Hexagonal TaRu7 from first principles

This crystal was built from MoRu7 (P-6m2; itself made from Ru by substitution) by replacing Mo by Ta.

The geometry is from r2SCAN (500 eV cutoff) under symmetry constraints. Values from the hybrid HSE06 follow a separate relaxation.

Computing times, on virtual CPUs of a shared AMD EPYC server
Method | k-points | One run
r2SCAN | 15×15×2 | 83 s on 1 CPU
r2SCAN+D3(BJ) | 15×15×2 | 38 s on 1 CPU
HSE06 | 12×12×2 | 43 s on 6 CPUs
One run is the wall time to compute the 8-atom cell from scratch, at fixed geometry with those k-points, plus any analysis of its bands, orbitals and charges, which differs between methods.

The resistivity is only the part that phonons cause in a perfect, ordered crystal, by the Boltzmann equation with harmonic phonons and no thermal expansion. In tests, half of 74 compounds measured 1.1 to 2 times r2SCAN's value, or 1.2 to 2.1 times PBEsol's, in part from their defects. A quarter measured more, carbides often several times as much, and a few about a third less than was computed. Spin-orbit coupling is left out, and can matter with Ta: in tests with Ta, W, Re, Ir and Pt, leaving it out put the resistivity 4 to 36% low. The mean over directions is the inverse of the mean conductivity, and is near a polycrystal's value. HSE06 tends to make a metal's bands too wide and its moments too large, so a GGA is often nearer to measurement.

{"space_group": "P-6m2 (No. 187)", "abc_angstrom": [2.73, 2.73, 17.406], "angles": [90, 90, 120], "sites": [["Ta", "1e", 0.6667, 0.3333, 0], ["Ru", "2h", 0.3333, 0.6667, 0.3776], ["Ru", "2i", 0.6667, 0.3333, 0.2568], ["Ru", "2h", 0.3333, 0.6667, 0.1358], ["Ru", "1f", 0.6667, 0.3333, 0.5]]}

Formation energy (eV/atom): r2SCAN gives 0.025, HSE06 gives 0.026
Volume per atom (Å³): r2SCAN gives 14.05, HSE06 gives 13.79
Resistivity from phonons at 300 K (mean over directions), in μΩ cm: r2SCAN gives 15.8

It has no band gap in r2SCAN, and the states at the Fermi level are mainly Ru d. It has none in HSE06 either.

At 0 K, r2SCAN finds no imaginary vibration in a supercell of 400 atoms, though the machine-learned potential SevenNet-0 finds it unstable, with imaginary vibration in a supercell of 32 atoms (down to 117i cm⁻¹). In r2SCAN it is unstable against its elements.